Relaxed structures: BN

Biaxial strain was applied to BN in the (0001) plane. Positive strain is tensile. The atoms and the rest of the lattice relaxed, so that the only stress is the imposed one.

BN (P63/mmc), unstable to distortion according to a learned potential, relaxed in PBE+rVV10L (VASP):
{"group": "P6_3/mmc", "cell": {"a": 2.512, "c": 6.875}, "sites": [["B", "2b", 0, 0, 0.25], ["N", "2d", "1/3", "2/3", 0.75]]}

BN (P63/mmc), -1.5% biaxial strain in the (0001) plane, relaxed in PBE+rVV10L (VASP):
{"group": "P6_3/mmc", "cell": {"a": 2.474, "c": 6.855}, "sites": [["B", "2b", 0, 0, 0.25], ["N", "2d", "1/3", "2/3", 0.75]]}

BN (P63/mmc), -3% biaxial strain in the (0001) plane, relaxed in rev-vdW-DF2 (Quantum ESPRESSO):
{"group": "P6_3/mmc", "cell": {"a": 2.436, "c": 6.551}, "sites": [["B", "2b", 0, 0, 0.25], ["N", "2d", "1/3", "2/3", 0.75]]}

BN (P63/mmc), -3% biaxial strain in the (0001) plane, relaxed in PBE+rVV10L (VASP):
{"group": "P6_3/mmc", "cell": {"a": 2.436, "c": 6.83}, "sites": [["B", "2b", 0, 0, 0.25], ["N", "2d", "1/3", "2/3", 0.75]]}

BN (P63/mmc), -3% biaxial strain in the (0001) plane, relaxed in LDA (CP2K):
{"group": "P6_3/mmc", "cell": {"a": 2.415, "c": 6.509}, "sites": [["B", "2b", 0, 0, 0.25], ["N", "2d", "1/3", "2/3", 0.75]]}

BN (P63/mmc), -4.5% biaxial strain in the (0001) plane, relaxed in rev-vdW-DF2 (Quantum ESPRESSO):
{"group": "P6_3/mmc", "cell": {"a": 2.399, "c": 6.532}, "sites": [["B", "2b", 0, 0, 0.25], ["N", "2d", "1/3", "2/3", 0.75]]}

BN (P63/mmc), -4.5% biaxial strain in the (0001) plane, relaxed in PBE+rVV10L (VASP):
{"group": "P6_3/mmc", "cell": {"a": 2.399, "c": 6.804}, "sites": [["B", "2b", 0, 0, 0.25], ["N", "2d", "1/3", "2/3", 0.75]]}

BN (P63/mmc), -4.5% biaxial strain in the (0001) plane, relaxed in LDA (CP2K):
{"group": "P6_3/mmc", "cell": {"a": 2.378, "c": 6.486}, "sites": [["B", "2b", 0, 0, 0.25], ["N", "2d", "1/3", "2/3", 0.75]]}

BN (P63/mmc), -4.5% biaxial strain in the (0001) plane, other dimensions held, relaxed in rev-vdW-DF2 (Quantum ESPRESSO):
{"group": "P6_3/mmc", "cell": {"a": 2.399, "c": 6.585}, "sites": [["B", "2b", 0, 0, 0.25], ["N", "2d", "1/3", "2/3", 0.75]]}

BN (P63/mmc), -4.5% biaxial strain in the (0001) plane, other dimensions held, relaxed in PBE+rVV10L (VASP):
{"group": "P6_3/mmc", "cell": {"a": 2.399, "c": 6.875}, "sites": [["B", "2b", 0, 0, 0.25], ["N", "2d", "1/3", "2/3", 0.75]]}

BN (P63/mmc), -4.5% biaxial strain in the (0001) plane, other dimensions held, relaxed in LDA (CP2K):
{"group": "P6_3/mmc", "cell": {"a": 2.378, "c": 6.547}, "sites": [["B", "2b", 0, 0, 0.25], ["N", "2d", "1/3", "2/3", 0.75]]}
